Crystal record: DyCr2Fe10 (Immm)

The starting structure is Materials Project mp-1225683.

Method
VASP relaxed the atoms and the lattice in PBE, with PBE PAW potentials (Cr_pv, Fe_pv, Dy_3), a 520 eV cutoff, Gaussian smearing of 0.1 eV and 6×6×6 k-points along the computed cell's own vectors. The spins are collinear and spin–orbit coupling is left out, so no moment has an orbital part. An atom's moment is the part within a sphere round it, so the atoms' moments needn't add up to the cell's. In a test, such moments on V to Ni lay typically 0.2 to 0.4 μB from measured ordered moments. In a test, a search of spin orders like the one below ended with antiparallel spins for three in four known antiferromagnets, and with parallel ones for seven in eight ferromagnets.

Computing times, on virtual CPUs of a shared Intel Xeon server
Method | k-points | Work | Runs | Total CPU time
PBE (VASP) | 6×6×6 | 1 cell of 13 atoms, relaxed | 6 | 49 h
A total includes any relaxation, mostly from another method's geometry, and further runs for band edges, spin states, other properties or references, whose cells and meshes can differ.

The 4f electrons of Dy are frozen in the core, as in Dy³⁺, so no computed moment includes theirs. By Hund's rules the free ion has 10 μB, from spin and orbit together, and a crystal's field can lower that. The PBE formation energy is against the pure elements, each relaxed by the same method, and has no fitted corrections. In a test on known compounds, such values lay typically 0.05 eV per atom from measured enthalpies, and over 0.18 in one case of ten. It doesn't show whether the crystal is stable against other compounds.

Structure
The crystal is orthorhombic, Immm (No. 71), with a = 4.661 Å, b = 8.341 Å, c = 8.430 Å. These and the sites are of the conventional cell, and the computed one has 13 atoms.

Element | Site | Position | Spin moment in PBE, without the 4f electrons of Dy (μB)
Cr | 4i | 0, 0, 0.3691 | −0.93
Fe | 4h | 1/2, 0.2247, 0 | 2.02
Fe | 4j | 1/2, 0, 0.2304 | 2.05
Fe | 8k | 1/4, 1/4, 1/4 | 1.74
Fe | 4g | 0, 0.3587, 0 | 2.38
Dy | 2a | 0, 0, 0 | −0.34

Results
Net spin moment of the 13-atom cell, without the 4f electrons of Dy: PBE gives 17.24 μB
Formation energy: PBE gives −0.001 eV/atom
Volume: PBE gives 12.61 Å³ per atom

In PBE the state given has antiparallel spins that don't cancel, and no gap or one of under 0.1 eV. Its spins started with sizes of 3 μB on Cr and 3 μB on Fe. The crystal was first relaxed from a start with parallel spins, and two other patterns of signs were then tried at that geometry. The first state is the one given. The nearest other had antiparallel spins that cancel, and lay 77 meV per atom of Cr or Fe above it. An order that wasn't tried may lie lower. The relaxation kept the symmetry of the atoms and their starting spins. Any distortions of under 0.02 Å were then averaged out.